Computed properties of Ba2SrCu6Al3 (C2/m)

Ba2SrCu6Al3 was modelled from BaCu2Al (R-3m) by replacing 33.3% of the Ba by Sr in an ordered pattern.

Method
Structure relaxed by r2SCAN in our DFT code. Relaxed separately: the hybrid HSE06 (our DFT code) and PBEsol (our DFT code).

Computing times, on virtual CPUs of a shared AMD EPYC server
Method | k-points | One run
r2SCAN (our DFT code) | 6×5×5 | 2.2 min on 1 CPU
PBEsol (our DFT code) | 6×5×5 | 94 s on 1 CPU
rMS-RPBEl (VASP) | 6×5×5 | not given
r2SCAN+D3(BJ)-ATM (our DFT code) | 6×5×5 | 95 s on 1 CPU
HISS+SOC (our DFT code) | 6×5×5 | 5.1 min on 16 CPUs
HSE06 (our DFT code) | 6×5×5 | 63 s on 8 CPUs
One run is the wall time to compute the 12-atom cell from scratch, at fixed geometry with those k-points, plus any analysis of its bands, orbitals and charges, which differs between methods.

HSE06 tends to make a metal's bands too wide and its moments too large, so a GGA is often nearer to measurement. The density of states is a broadened average over interpolated bands, and can be 20% or more from the value at the Fermi level itself. A review of the runs doubts the density of states, as the k-mesh, or the interpolation on it, may be too coarse.

Properties
Property | Method and value
Formation energy (eV/atom) | r2SCAN gives −0.229, HSE06 gives −0.218, PBEsol gives −0.195
Volume per atom (Å³) | r2SCAN gives 22.34, HSE06 gives 22.90, PBEsol gives 21.66
Bulk modulus (GPa) | HSE06 gives 50, PBEsol gives 56
Density of states within 0.4 eV of E_F (states/eV per atom) | r2SCAN gives 0.55, HSE06 gives 0.48, PBEsol gives 0.57

It has no band gap in r2SCAN. It has none in HISS+SOC or HSE06 either. With 8×7×7 k-points in place of 6×5×5, r2SCAN gives a density of states within 0.4 eV of E_F of 0.46 states/eV per atom.

Stability
At 0 K, r2SCAN finds no imaginary vibration at the zone centre. Its r2SCAN energy of mixing from BaCu2Al and SrCu2Al in the R-3m structure is +4 meV/atom.

Structure
data_Ba2SrCu6Al3
_symmetry_space_group_name_H-M 'C2/m'
_symmetry_Int_Tables_number 12
_cell_length_a 7.473
_cell_length_b 12.943
_cell_length_c 6.077
_cell_angle_alpha 90
_cell_angle_beta 114.19
_cell_angle_gamma 90
loop_
_atom_site_label
_atom_site_fract_x
_atom_site_fract_y
_atom_site_fract_z
Al1 0 0.5 0.5
Al2 0 0.1661 0.5
Cu1 0.1813 0 0.5451
Cu2 0.3141 0.1664 0.443
Sr1 0 0 0
Ba1 0 0.3331 0